Relaxed structures: GaTe

Sheets with different numbers of layers were taken from layered GaTe, stacked as in the bulk. Each sheet stands free in vacuum, and its atoms and in-plane lattice relaxed.

GaTe (C2/m), relaxed in PBE+D3(BJ) (GPAW):
{"group": "C2/m", "cell": {"a": 17.094, "b": 4.106, "c": 10.405, "beta": 103.22}, "sites": [["Ga", "4i", 0.0638, 0.5, 0.0833], ["Ga", "4i", 0.1362, 0, 0.4211], ["Ga", "4i", 0.2429, 0, 0.3], ["Te", "4i", 0.0375, 0.5, 0.3302], ["Te", "4i", 0.1544, 0, 0.6815], ["Te", "4i", 0.1591, 0, 0.0493]]}

A sheet of GaTe (C2/m), 1 layer, relaxed in PBE+D3(BJ) (GPAW):
12
Lattice="11.9201 -0.0131 0 -0.6982 4.0328 0 0 0 18.4407" pbc="T T F"
Te 4.961 2.936 6.476
Te 1.712 0.296 7.226
Te 8.889 1.539 7.355
Ga 4.27 0.739 7.851
Ga 7.009 3.29 8.141
Ga 0.806 2.216 8.881
Ga 10.416 1.803 9.56
Ga 4.213 0.729 10.3
Ga 6.952 3.28 10.589
Te 2.333 2.481 11.085
Te 9.509 3.723 11.215
Te 6.261 1.084 11.965

A sheet of GaTe (C2/m), 2 layers, relaxed in PBE+D3(BJ) (GPAW):
24
Lattice="11.9654 -0.0098 0 -0.6997 4.0417 0 0 0 25.7414" pbc="T T F"
Te 5.002 2.947 6.452
Te 1.736 0.3 7.215
Te 8.946 1.549 7.333
Ga 4.302 0.745 7.819
Ga 7.06 3.304 8.109
Ga 0.83 2.225 8.868
Ga 10.476 1.814 9.538
Ga 4.265 0.738 10.265
Ga 6.988 3.291 10.556
Te 2.391 2.495 11.052
Te 9.545 3.734 11.183
Te 6.306 1.092 11.924
Te 0.956 0.165 13.818
Te 8.983 1.555 14.559
Te 4.171 2.804 14.689
Ga 11.54 1.998 15.186
Ga 2.997 0.519 15.476
Ga 8.051 3.475 16.203
Ga 5.732 3.074 16.873
Ga 11.468 1.985 17.632
Ga 2.96 0.512 17.923
Te 9.582 3.74 18.408
Te 5.527 0.957 18.527
Te 1.561 2.352 19.289

A sheet of GaTe (C2/m), 3 layers, relaxed in PBE+D3(BJ) (GPAW):
36
Lattice="11.9839 -0.0085 0 -0.7004 4.0454 0 0 0 33.042" pbc="T T F"
Te 5.026 2.953 6.45
Te 1.756 0.304 7.214
Te 8.975 1.554 7.329
Ga 4.325 0.749 7.814
Ga 7.089 3.311 8.103
Ga 0.848 2.23 8.866
Ga 10.509 1.82 9.533
Ga 4.289 0.743 10.26
Ga 7.016 3.298 10.548
Te 2.416 2.502 11.047
Te 9.573 3.741 11.175
Te 6.334 1.097 11.915
Te 0.977 0.169 13.79
Te 9.011 1.56 14.543
Te 4.203 2.811 14.668
Ga 11.574 2.004 15.152
Ga 3.024 0.524 15.445
Ga 8.084 3.483 16.188
Ga 5.762 3.081 16.854
Ga 11.523 1.995 17.597
Ga 2.973 0.515 17.89
Te 9.643 3.753 18.374
Te 5.536 0.958 18.499
Te 1.586 2.358 19.252
Te 8.213 1.422 21.127
Te 4.273 2.823 21.867
Te 0.147 0.025 21.995
Ga 6.831 3.266 22.494
Ga 10.258 1.776 22.782
Ga 4.037 0.699 23.509
Ga 1.715 0.297 24.176
Ga 6.758 3.253 24.939
Ga 10.221 1.77 25.228
Te 5.571 0.965 25.713
Te 0.807 2.223 25.828
Te 8.821 3.61 26.593
